Crystal record: GePtS2Te2 (P-3m1)

GePtS2Te2 was derived from ZrSnS2Te2 (P-3m1; itself made from ZrTiS4 by substitution) by replacing Zr by Ge, then replacing Sn by Pt.

How was it computed?
Structure relaxed by r2SCAN+rVV10 in the program VASP. Also run on that structure: the hybrid HSE06 (VASP). Relaxed separately: rev-vdW-DF2 (VASP) and BEEF-vdW (VASP).

Computing times, on virtual CPUs of a shared Intel Xeon server
Method | k-points | One run
r2SCAN+rVV10 (VASP) | 11×11×3 | 5.5 min on 1 CPU
rev-vdW-DF2 (VASP) | 11×11×3 | 2.4 min on 1 CPU
BEEF-vdW (VASP) | 11×11×3 | 3.6 min on 1 CPU
r2SCAN (VASP) | 11×11×3 | 4.1 min on 1 CPU
HSE06 (VASP) | 12×12×4 | 20 min on 16 CPUs
One run is the wall time to compute the 6-atom cell from scratch, at fixed geometry with those k-points, plus any analysis of its bands, orbitals and charges, which differs between methods. HSE06 (VASP) takes its exact exchange from every second k-point along each axis.

The cell's proportions changed by 33% as it relaxed. The formation energy's elemental references include the S8 molecule. HSE06 tends to make a metal's bands too wide and its moments too large, so a GGA is often nearer to measurement. BEEF-vdW is a GGA with nonlocal correlation for dispersion forces, fitted with surface chemistry in mind. The density of states is a broadened average over interpolated bands, and can be 20% or more from the value at the Fermi level itself.

What does the calculation predict?
Property | Method and value
Formation energy (eV/atom) | r2SCAN+rVV10 gives −0.268, rev-vdW-DF2 gives −0.284, BEEF-vdW gives −0.197
Volume per atom (Å³) | r2SCAN+rVV10 gives 21.88, rev-vdW-DF2 gives 21.89, BEEF-vdW gives 23.06
Density of states at E_F (states/eV per atom) | r2SCAN+rVV10 gives 0.53, HSE06 gives 0.41, rev-vdW-DF2 gives 0.62, BEEF-vdW gives 0.65

It has no band gap in r2SCAN+rVV10, and the states at the Fermi level are mainly S p and Te p. It has none in HSE06 either.

Where are the atoms?
{"space_group": "P-3m1 (No. 164)", "abc_angstrom": [3.852, 3.852, 10.218], "angles": [90, 90, 120], "sites": [["S", "2d", 0.6667, 0.3333, 0.3718], ["Ge", "1b", 0, 0, 0.5], ["Pt", "1a", 0, 0, 0], ["Te", "2d", 0.3333, 0.6667, 0.1428]]}